CoCuTi2 (P4/mmm)

CoCuTi2 was derived from CoCuAl2 (P4/mmm; itself made from NiAl by substitution) by replacing Al by Ir, then replacing Ir by Ti.

Method
The geometry is from PBE (VASP, 500 eV cutoff) under symmetry constraints. Values from the machine-learned potential PET-OMat-S follow a separate relaxation.

Computing times, on virtual CPUs of a shared server
Method | k-points | One run
PBE (VASP) | 14×14×5 | 4.7 min on 1 CPU
PET-OMat-S | n/a | under 1 s on 1 CPU
One run is the wall time to compute the 4-atom cell from scratch, at fixed geometry with those k-points, plus any analysis of its bands, orbitals and charges, which differs between methods.

The cell's proportions changed by 29% as it relaxed. A machine-learned potential finds that this structure, once disturbed, distorts and gains at least 5 meV per atom. The density of states is a broadened average over interpolated bands, and can be 20% or more from the value at the Fermi level itself. In a related crystal, the density of states at E_F and mean Fermi velocity still moved on a denser k-mesh. The Fermi velocity is from interpolated bands, which at times puts it 10 to 20% too low. Bulk CoCuTi2 was computed with parallel spins. At its relaxed geometry under PBE, the lower of two antiparallel starts ends within 15 meV per magnetic atom, so the true order is left open.

Structure
The crystal is tetragonal (P4/mmm). Its primitive cell in extended XYZ format, in Å:
4
Lattice="2.9672 0 0 0 2.9672 0 0 0 6.3138" pbc="T T T"
Ti 1.484 1.484 1.65
Ti 1.484 1.484 4.663
Co 0 0 3.157
Cu 0 0 0

Properties
Property | PBE | PET-OMat-S
Formation energy (eV/atom) | −0.214 | −0.221
Spin moment per atom (μB) | 0.10 | n/a
Volume per atom (Å³) | 13.90 | 13.82
Bulk modulus (GPa) | n/a | 141
Density of states at E_F (states/eV per atom) | 1.15 | n/a
Mean Fermi velocity (10⁵ m/s) | 2.4 | n/a

It has no band gap in PBE, and the states at the Fermi level are mainly Ti d and Co d.

Stability
At 0 K, PET-OMat-S finds it unstable, with imaginary vibration in a supercell of 16 atoms (down to 63i cm⁻¹).